Relaxed structures: TiCu

Hydrostatic pressure was applied to TiCu. The atoms and the lattice relaxed at each pressure.

TiCu (P-6m2), at 2.5 GPa, relaxed in PBEsol (VASP):
{"group": "P-6m2", "cell": {"a": 2.629, "c": 4.507}, "sites": [["Cu", "1d", "1/3", "2/3", 0.5], ["Ti", "1a", 0, 0, 0]]}

TiCu (P-6m2), at 5 GPa, relaxed in PBEsol (VASP):
{"group": "P-6m2", "cell": {"a": 2.61, "c": 4.489}, "sites": [["Cu", "1d", "1/3", "2/3", 0.5], ["Ti", "1a", 0, 0, 0]]}

TiCu (P-6m2), at 7.5 GPa, relaxed in PBEsol (VASP):
{"group": "P-6m2", "cell": {"a": 2.594, "c": 4.471}, "sites": [["Cu", "1d", "1/3", "2/3", 0.5], ["Ti", "1a", 0, 0, 0]]}

TiCu (P-6m2), at 10 GPa, relaxed in PBEsol (VASP):
{"group": "P-6m2", "cell": {"a": 2.578, "c": 4.454}, "sites": [["Cu", "1d", "1/3", "2/3", 0.5], ["Ti", "1a", 0, 0, 0]]}
